Relaxed structures: La2Zn2Cu

In La2Zn2Cu, every La atom was replaced by Y or Gd. Each began in the structure of La2Zn2Cu, and the atoms and the lattice relaxed within its symmetry.

La2Zn2Cu (C2/m), relaxed in PBEsol (our DFT code):
{"group": "C2/m", "cell": {"a": 10.057, "b": 4.569, "c": 10.827, "beta": 116.95}, "sites": [["Cu", "4i", 0.227, 0.5, 0.3528], ["La", "4i", 0.0148, 0, 0.3362], ["La", "4i", 0.2085, 0, 0.1105], ["Zn", "4i", 0.0098, 0.5, 0.1187], ["Zn", "4i", 0.1484, 0.5, 0.5583]]}

La2Zn2Cu (C2/m), relaxed in HISS (our DFT code):
{"group": "C2/m", "cell": {"a": 10.129, "b": 4.728, "c": 11.146, "beta": 115.99}, "sites": [["Cu", "4i", 0.2242, 0.5, 0.351], ["La", "4i", 0.0151, 0, 0.3367], ["La", "4i", 0.2088, 0, 0.1096], ["Zn", "4i", 0.0125, 0.5, 0.1179], ["Zn", "4i", 0.1484, 0.5, 0.5627]]}

La2Zn2Cu (C2/m), relaxed in LDA (CP2K):
{"group": "C2/m", "cell": {"a": 10.021, "b": 4.543, "c": 10.784, "beta": 117.55}, "sites": [["Cu", "4i", 0.2279, 0.5, 0.3544], ["La", "4i", 0.0157, 0, 0.3351], ["La", "4i", 0.2089, 0, 0.111], ["Zn", "4i", 0.0097, 0.5, 0.118], ["Zn", "4i", 0.1466, 0.5, 0.5577]]}

Y2Zn2Cu (C2/m), relaxed in r2SCAN (our DFT code):
{"group": "C2/m", "cell": {"a": 9.84, "b": 4.415, "c": 10.565, "beta": 116.53}, "sites": [["Cu", "4i", 0.2262, 0.5, 0.3483], ["Y", "4i", 0.0159, 0, 0.3358], ["Y", "4i", 0.2005, 0, 0.1121], ["Zn", "4i", 0.0031, 0.5, 0.8837], ["Zn", "4i", 0.1456, 0.5, 0.5637]]}

Y2Zn2Cu (C2/m), relaxed in HSE06 (our DFT code):
{"group": "C2/m", "cell": {"a": 9.815, "b": 4.495, "c": 10.631, "beta": 115.93}, "sites": [["Cu", "4i", 0.2238, 0.5, 0.3502], ["Y", "4i", 0.0109, 0, 0.3328], ["Y", "4i", 0.1994, 0, 0.1092], ["Zn", "4i", 0.0016, 0.5, 0.883], ["Zn", "4i", 0.1465, 0.5, 0.566]]}

Y2Zn2Cu (C2/m), relaxed in HISS (our DFT code):
{"group": "C2/m", "cell": {"a": 9.8, "b": 4.5, "c": 10.635, "beta": 116.05}, "sites": [["Cu", "4i", 0.224, 0.5, 0.3512], ["Y", "4i", 0.0115, 0, 0.333], ["Y", "4i", 0.1998, 0, 0.1091], ["Zn", "4i", 0.0002, 0.5, 0.883], ["Zn", "4i", 0.146, 0.5, 0.566]]}

Y2Zn2Cu (C2/m), relaxed in LDA (CP2K):
{"group": "C2/m", "cell": {"a": 9.583, "b": 4.318, "c": 10.298, "beta": 116.01}, "sites": [["Cu", "4i", 0.2247, 0.5, 0.3482], ["Y", "4i", 0.0136, 0, 0.3343], ["Y", "4i", 0.1996, 0, 0.1117], ["Zn", "4i", 0.0053, 0.5, 0.8842], ["Zn", "4i", 0.1455, 0.5, 0.5632]]}

Gd2Zn2Cu (C2/m), spin-polarized, relaxed in r2SCAN (our DFT code) (doubtful: it relaxed to a cell whose proportions differ from the given one's by over 8%):
{"group": "C2/m", "cell": {"a": 10.6, "b": 4.306, "c": 10.513, "beta": 118.42}, "sites": [["Cu", "4i", 0.2263, 0.5, 0.3531], ["Gd", "4i", 0.0119, 0, 0.3312], ["Gd", "4i", 0.1959, 0, 0.1082], ["Zn", "4i", 0.0065, 0.5, 0.8815], ["Zn", "4i", 0.145, 0.5, 0.5601]]}

Gd2Zn2Cu (C2/m), spin-polarized, relaxed in HSE06 (our DFT code):
{"group": "C2/m", "cell": {"a": 10.139, "b": 4.52, "c": 10.712, "beta": 117.53}, "sites": [["Cu", "4i", 0.2278, 0.5, 0.3526], ["Gd", "4i", 0.0159, 0, 0.3345], ["Gd", "4i", 0.1982, 0, 0.1095], ["Zn", "4i", 0.0031, 0.5, 0.8809], ["Zn", "4i", 0.1457, 0.5, 0.562]]}

Gd2Zn2Cu (C2/m), spin-polarized, relaxed in HISS (our DFT code):
{"group": "C2/m", "cell": {"a": 10.109, "b": 4.529, "c": 10.71, "beta": 117.65}, "sites": [["Cu", "4i", 0.2279, 0.5, 0.3539], ["Gd", "4i", 0.0158, 0, 0.3344], ["Gd", "4i", 0.1989, 0, 0.1094], ["Zn", "4i", 0.0014, 0.5, 0.881], ["Zn", "4i", 0.1456, 0.5, 0.5617]]}

Y2Zn2Cu (C2/m), held on the lattice of La2Zn2Cu, relaxed in PBEsol (our DFT code):
{"group": "C2/m", "cell": {"a": 10.06, "b": 4.57, "c": 10.824, "beta": 116.96}, "sites": [["Cu", "4i", 0.2292, 0.5, 0.3486], ["Y", "4i", 0.021, 0, 0.3395], ["Y", "4i", 0.1995, 0, 0.1138], ["Zn", "4i", 0.0024, 0.5, 0.8826], ["Zn", "4i", 0.1449, 0.5, 0.5654]]}

Y2Zn2Cu (C2/m), held on the lattice of La2Zn2Cu, relaxed in r2SCAN (our DFT code):
{"group": "C2/m", "cell": {"a": 10.127, "b": 4.649, "c": 11.018, "beta": 116.68}, "sites": [["Cu", "4i", 0.2302, 0.5, 0.3452], ["Y", "4i", 0.0244, 0, 0.3417], ["Y", "4i", 0.2004, 0, 0.1139], ["Zn", "4i", 0.0001, 0.5, 0.1168], ["Zn", "4i", 0.1433, 0.5, 0.5683]]}

Y2Zn2Cu (C2/m), held on the lattice of La2Zn2Cu, relaxed in HSE06 (our DFT code):
{"group": "C2/m", "cell": {"a": 10.163, "b": 4.71, "c": 11.122, "beta": 116.06}, "sites": [["Cu", "4i", 0.2272, 0.5, 0.3476], ["Y", "4i", 0.0182, 0, 0.3376], ["Y", "4i", 0.1989, 0, 0.1111], ["Zn", "4i", 0.0005, 0.5, 0.8829], ["Zn", "4i", 0.1447, 0.5, 0.5695]]}

Y2Zn2Cu (C2/m), held on the lattice of La2Zn2Cu, relaxed in HISS (our DFT code):
{"group": "C2/m", "cell": {"a": 10.126, "b": 4.73, "c": 11.144, "beta": 115.95}, "sites": [["Cu", "4i", 0.2268, 0.5, 0.3482], ["Y", "4i", 0.0185, 0, 0.3378], ["Y", "4i", 0.1992, 0, 0.1109], ["Zn", "4i", 0.0012, 0.5, 0.1169], ["Zn", "4i", 0.1441, 0.5, 0.5695]]}
